Relaxed structures: La2Pd3NiAl2

In La2Pd3NiAl2, every Pd atom was replaced by Zn or Ag. Each began in the structure of La2Pd3NiAl2, and the atoms and the lattice relaxed within its symmetry.

La2Pd3NiAl2 (P3m1), relaxed in PBEsol:
{"group": "P3m1", "cell": {"a": 4.338, "c": 9.612}, "sites": [["Al", "1c", "2/3", "1/3", 0.2513], ["Al", "1c", "2/3", "1/3", 0.744], ["La", "1a", 0, 0, 0.0003], ["La", "1b", "1/3", "2/3", 0.4883], ["Ni", "1a", 0, 0, 0.2976], ["Pd", "1a", 0, 0, 0.678], ["Pd", "1b", "1/3", "2/3", 0.1828], ["Pd", "1b", "1/3", "2/3", 0.8122]]}

La2Zn3NiAl2 (P3m1), relaxed in PBEsol:
{"group": "P3m1", "cell": {"a": 4.309, "c": 9.971}, "sites": [["Al", "1c", "2/3", "1/3", 0.2634], ["Al", "1c", "2/3", "1/3", 0.7435], ["La", "1a", 0, 0, 0.0008], ["La", "1b", "1/3", "2/3", 0.4889], ["Ni", "1a", 0, 0, 0.2736], ["Zn", "1a", 0, 0, 0.6758], ["Zn", "1b", "1/3", "2/3", 0.1872], ["Zn", "1b", "1/3", "2/3", 0.8212]]}

La2Ag3NiAl2 (P3m1), relaxed in PBEsol:
{"group": "P3m1", "cell": {"a": 4.486, "c": 9.687}, "sites": [["Ag", "1a", 0, 0, 0.6809], ["Ag", "1b", "1/3", "2/3", 0.1788], ["Ag", "1b", "1/3", "2/3", 0.8172], ["Al", "1c", "2/3", "1/3", 0.2656], ["Al", "1c", "2/3", "1/3", 0.7344], ["La", "1a", 0, 0, 0.0046], ["La", "1b", "1/3", "2/3", 0.4853], ["Ni", "1a", 0, 0, 0.2877]]}

La2Ag3NiAl2 (P3m1), held on the lattice of La2Pd3NiAl2, relaxed in r2SCAN:
{"group": "P3m1", "cell": {"a": 4.355, "c": 9.888}, "sites": [["Ag", "1a", 0, 0, 0.6756], ["Ag", "1b", "1/3", "2/3", 0.1802], ["Ag", "1b", "1/3", "2/3", 0.8179], ["Al", "1c", "2/3", "1/3", 0.266], ["Al", "1c", "2/3", "1/3", 0.7398], ["La", "1a", 0, 0, 0.0019], ["La", "1b", "1/3", "2/3", 0.4832], ["Ni", "1a", 0, 0, 0.29]]}

La2Ag3NiAl2 (P3m1), held on the lattice of La2Pd3NiAl2, relaxed in PBEsol:
{"group": "P3m1", "cell": {"a": 4.338, "c": 9.612}, "sites": [["Ag", "1a", 0, 0, 0.6734], ["Ag", "1b", "1/3", "2/3", 0.1771], ["Ag", "1b", "1/3", "2/3", 0.8194], ["Al", "1c", "2/3", "1/3", 0.2661], ["Al", "1c", "2/3", "1/3", 0.739], ["La", "1a", 0, 0, 0.0025], ["La", "1b", "1/3", "2/3", 0.4837], ["Ni", "1a", 0, 0, 0.2934]]}
